Relaxed structures: Ag2HgSnSe4

In Ag2HgSnSe4, every Sn atom was replaced by Si, Ge or Pb. Each began in the structure of Ag2HgSnSe4, and the atoms and the lattice relaxed within its symmetry.

Ag2HgGeSe4 (Pmn21), relaxed in PBEsol (VASP):
{"group": "Pmn2_1", "cell": {"a": 8.228, "b": 7.261, "c": 6.915}, "sites": [["Ag", "4b", 0.2441, 0.8213, 0.0012], ["Ge", "2a", 0, 0.3292, 0.02], ["Hg", "2a", 0, 0.6429, 0.5259], ["Se", "2a", 0, 0.3088, 0.6738], ["Se", "2a", 0, 0.6373, 0.1363], ["Se", "4b", 0.2343, 0.1619, 0.1302]]}

Ag2HgPbSe4 (Pmn21), relaxed in PBEsol (VASP):
{"group": "Pmn2_1", "cell": {"a": 8.638, "b": 7.4, "c": 7.039}, "sites": [["Ag", "4b", 0.248, 0.8275, 0.009], ["Hg", "2a", 0, 0.6562, 0.5242], ["Pb", "2a", 0, 0.3393, 0.0174], ["Se", "2a", 0, 0.315, 0.6344], ["Se", "2a", 0, 0.6814, 0.1422], ["Se", "4b", 0.2489, 0.8422, 0.6414]]}

Ag2HgGeSe4 (Pmn21), held on the lattice of Ag2HgSnSe4, relaxed in r2SCAN (VASP):
{"group": "Pmn2_1", "cell": {"a": 8.472, "b": 7.499, "c": 7.103}, "sites": [["Ag", "4b", 0.2457, 0.8239, 0.0043], ["Ge", "2a", 0, 0.3292, 0.0198], ["Hg", "2a", 0, 0.6408, 0.5211], ["Se", "2a", 0, 0.3146, 0.68], ["Se", "2a", 0, 0.6306, 0.1326], ["Se", "4b", 0.2306, 0.1691, 0.1284]]}

Ag2HgGeSe4 (Pmn21), held on the lattice of Ag2HgSnSe4, relaxed in PBEsol (VASP):
{"group": "Pmn2_1", "cell": {"a": 8.443, "b": 7.387, "c": 7.02}, "sites": [["Ag", "4b", 0.2465, 0.8243, 0.006], ["Ge", "2a", 0, 0.3298, 0.0193], ["Hg", "2a", 0, 0.6437, 0.5203], ["Se", "2a", 0, 0.3119, 0.6736], ["Se", "2a", 0, 0.6385, 0.1311], ["Se", "4b", 0.2324, 0.1667, 0.1314]]}
